Relaxed structures: SnZnSe2

Sheets with different numbers of (0001) layers were taken from layered SnZnSe2, stacked as in the bulk. Indices refer to the conventional cell of the ordered crystal (R3m). Each sheet stands free in vacuum, and its atoms and in-plane lattice relaxed.

SnZnSe2 (R3m), relaxed in PBE+D3(BJ) (VASP):
{"group": "R3m", "cell": {"a": 3.98, "c": 23.475}, "sites": [["Se", "3a", 0, 0, 0.181], ["Se", "3a", 0, 0, 0.3905], ["Sn", "3a", 0, 0, 0.9943], ["Zn", "3a", 0, 0, 0.8765]]}

A sheet of SnZnSe2 (R3m), 2 layers, relaxed in PBE+D3(BJ) (VASP):
8
Lattice="3.9995 0 0 -1.9997 3.4636 0 0 0 25.743" pbc="T T F"
Se 2 1.155 6.466
Sn 0 0 7.951
Zn 0 0 10.754
Se 2 1.155 11.351
Se 0 2.309 14.342
Sn 2 1.155 15.828
Zn 2 1.155 18.643
Se 0 2.309 19.239

A sheet of SnZnSe2 (R3m), 4 layers, relaxed in PBE+D3(BJ) (VASP):
16
Lattice="3.9945 0 0 -1.9973 3.4593 0 0 0 41.3933" pbc="T T F"
Se 1.997 1.153 6.484
Sn 0 0 7.964
Zn 0 0 10.755
Se 1.997 1.153 11.384
Se 0 2.306 14.335
Sn 1.997 1.153 15.81
Zn 1.997 1.153 18.591
Se 0 2.306 19.222
Se 0 0 22.157
Sn 0 2.306 23.632
Zn 0 2.306 26.41
Se 0 0 27.039
Se 1.997 1.153 29.978
Sn 0 0 31.46
Zn 0 0 34.261
Se 1.997 1.153 34.866
